Computed properties of Ga6NPAs4 (Pm)

This crystal was built from In6NPAs4 (Pm; itself made from InAs by substitution) by replacing In by Ga.

r2SCAN: meta-GGA DFT (VASP), gave the structure
PBEsol: plane-wave DFT (VASP), relaxed for itself
MACE-MPA-0: machine-learned potential, relaxed for itself

Computing times, on virtual CPUs of a shared Intel Xeon server
Method | k-points | One run
r2SCAN (VASP) | 5×7×3 | 2.7 min on 6 CPUs
PBEsol (VASP) | 5×7×3 | 3.5 min on 2 CPUs
MS2 (VASP) | 5×7×3 | 7.1 min on 4 CPUs
MACE-MPA-0 | n/a | under 1 s on 1 CPU
One run is the wall time to compute the 12-atom cell from scratch, at fixed geometry with those k-points, plus any analysis of its bands, orbitals and charges, which differs between methods.

The formation energy's elemental references include orthorhombic P. The density of states is a broadened average over interpolated bands, and can be 20% or more from the value at the Fermi level itself.

Formation energy (eV/atom): r2SCAN gives −0.376, PBEsol gives −0.264, MACE-MPA-0 gives −0.279
Volume per atom (Å³): r2SCAN gives 20.15, PBEsol gives 20.04, MACE-MPA-0 gives 20.97
Bulk modulus (GPa): MACE-MPA-0 gives 70
Density of states within 0.4 eV of E_F (states/eV per atom): r2SCAN gives 0.02, PBEsol gives 0.04

It has no band gap in r2SCAN.

At 0 K, MACE-MPA-0 finds no imaginary vibration in a supercell of 48 atoms.

The crystal is monoclinic, Pm (No. 6), with a = 5.379 Å, b = 3.857 Å, c = 11.657 Å, β = 90.0°. Its sites are N 1b (0.513, 1/2, 0.8373); P 1a (0.004, 0, 0.9834); As 1a (0.004, 0, 0.6837), 1b (0.499, 1/2, 0.5136), 1a (0.995, 0, 0.3304), 1b (0.500, 1/2, 0.1514); Ga 1a (0.316, 0, 0.8379), 1b (0.728, 1/2, 0.6992), 1a (0.233, 0, 0.5054), 1b (0.731, 1/2, 0.3327), 1a (0.231, 0, 0.1544), 1b (0.744, 1/2, 0.9707).